Crystal record: CoZnCrO4 (Imma)

The starting structure is that of ZnCrFeO4 (Imma), with Fe replaced by Co.

VASP relaxed the atoms and the lattice in PBE+U, with PBE PAW potentials (O, Cr_pv, Co, Zn), a 520 eV cutoff, Gaussian smearing of 0.05 eV, U = 3.7 eV on Cr d, U = 3.32 eV on Co d and 5×5×5 k-points along the computed cell's own vectors. r2SCAN was run once at that geometry, with no U, from the same starting spins. Its potential for Cr has the 3p shell in the core. The spins are collinear and spin–orbit coupling is left out, so no moment has an orbital part. An atom's moment is the part within a sphere round it, so the atoms' moments needn't add up to the cell's. In a test, such moments on V to Ni lay typically 0.2 to 0.4 μB from measured ordered moments. In a test, a search of spin orders like the one below ended with antiparallel spins for three in four known antiferromagnets, and with parallel ones for seven in eight ferromagnets.

Computing times, on virtual CPUs of a shared server
Method | k-points | Work | Runs | Total CPU time
PBE+U (VASP) | 5×5×5 | 1 cell of 14 atoms, relaxed | 19 | 10 h
r2SCAN (VASP) | 5×5×5 | 1 cell of 14 atoms, fixed geometry | 1 | 45 min
A total includes any relaxation, mostly from another method's geometry, and further runs for band edges, spin states, other properties or references, whose cells and meshes can differ.

The PBE+U formation energy is against the pure elements, each relaxed by the same method but with no U on Cr or Co. It includes the fitted corrections of Wang et al. (2021) that the Materials Project uses: −0.687 eV for each O, −1.999 eV for each Cr and −1.638 eV for each Co. In a test on known compounds, such values lay typically 0.05 eV per atom from measured enthalpies, and over 0.18 in one case of ten. It doesn't show whether the crystal is stable against other compounds.

The crystal is orthorhombic (Imma). Its 14-atom cell in POSCAR format:
CoZnCrO4
1.0
-2.9317 2.9494 4.1575
2.9317 -2.9494 4.1575
2.9317 2.9494 -4.1575
O Cr Co Zn
8 2 2 2
Direct
0.7328 0.2531 0.0203
0.7328 0.7126 0.4797
0.7275 0.2582 0.4692
0.289 0.2582 0.0308
0.2672 0.7469 0.9797
0.2672 0.2874 0.5203
0.2725 0.7418 0.5308
0.711 0.7418 0.9692
0.5 0.5 0
0 0.5 0.5
0.5 0.5 0.5
0.5 0 0
0.128 0.878 0.25
0.872 0.122 0.75

Spin moments in μB, in the same order of atoms:
PBE+U: 0.00 0.00 0.01 −0.01 0.00 0.00 0.01 −0.01 2.92 −2.92 0.00 0.00 0.00 0.00
r2SCAN: 0.00 0.00 0.01 −0.01 0.00 0.00 0.01 −0.01 2.85 −2.85 0.00 0.00 0.00 0.00

Property | Method and value
Net spin moment of the 14-atom cell | PBE+U gives 0.00 μB, r2SCAN gives 0.00 μB
Formation energy | PBE+U gives −1.883 eV/atom
Volume | PBE+U gives 10.27 Å³ per atom

In PBE+U the state given has antiparallel spins that cancel, and a gap at the computed k-points. Its spins started with sizes of 4 μB on Cr. The crystal was first relaxed from a start with parallel spins, and two other patterns of signs were then tried at that geometry. The lower lay 4 meV per atom of Cr below the first state, so it was relaxed in its turn and is the one given. The first had parallel spins, with a net moment of 6.00 μB for this cell. So small a difference leaves the true order open. The same was done from high starting moments on Co, which ended 55 meV per atom higher, with up to 3.1 μB on Co. The relaxation kept the symmetry of the atoms and their starting spins. Any distortions of under 0.02 Å were then averaged out.